Computed properties of Ca3Ta2O3S4 (P63)

Ca3Ta2O3S4 was derived from Ba3V2O3S4 (P63) by replacing V by Ta, then replacing Ba by Ca.

The geometry is from r2SCAN (our DFT code, 500 eV cutoff) under symmetry constraints. Values from the hybrid HSE06 (our DFT code), PBEsol (our DFT code) and the machine-learned potential SevenNet-0 follow a separate relaxation.

Computing times, on virtual CPUs of a shared AMD EPYC server
Method | k-points | One run
r2SCAN (our DFT code) | 3×3×5 | 87 s on 1 CPU
r2SCAN (VASP) | 3×3×5 | not given
PBEsol (our DFT code) | 3×3×5 | 54 s on 1 CPU
r2SCAN (our DFT code, second run) | 3×3×5 | 48 s on 1 CPU
HSE06 (our DFT code) | 3×3×5 | 78 s on 6 CPUs
SevenNet-0 | n/a | under 1 s on 1 CPU
One run is the wall time to compute the 24-atom cell from scratch, at fixed geometry with those k-points, plus any analysis of its bands, orbitals and charges, which differs between methods.

The formation energy's elemental references include the S8 molecule. HSE06 tends to make a metal's bands too wide and its moments too large, so a GGA is often nearer to measurement. The density of states is a broadened average over interpolated bands, and can be 20% or more from the value at the Fermi level itself.

data_Ca3Ta2O3S4
_symmetry_space_group_name_H-M 'P63'
_symmetry_Int_Tables_number 173
_cell_length_a 9.64
_cell_length_b 9.64
_cell_length_c 5.556
_cell_angle_alpha 90
_cell_angle_beta 90
_cell_angle_gamma 120
loop_
_atom_site_label
_atom_site_fract_x
_atom_site_fract_y
_atom_site_fract_z
O1 0.5444 0.1254 0.2302
S1 0.3333 0.6667 0.2077
S2 0.2383 0.1993 0.0249
Ta1 0 0 0.276
Ta2 0.6667 0.3333 0.1248
Ca1 0.057 0.3756 0.0211

At 0 K, PBEsol finds it unstable against strain.

Formation energy (eV/atom): r2SCAN gives −2.348, HSE06 gives −2.207, PBEsol gives −2.159, SevenNet-0 gives −2.123
Volume per atom (Å³): r2SCAN gives 18.63, HSE06 gives 18.72, PBEsol gives 18.10, SevenNet-0 gives 19.04
Bulk modulus (GPa): SevenNet-0 gives 53
Density of states within 0.4 eV of E_F (states/eV per atom): r2SCAN gives 0.25, HSE06 gives 0.21, PBEsol gives 0.27

It has no band gap in r2SCAN, and the states at the Fermi level are mainly Ta d. It has none in HSE06 either.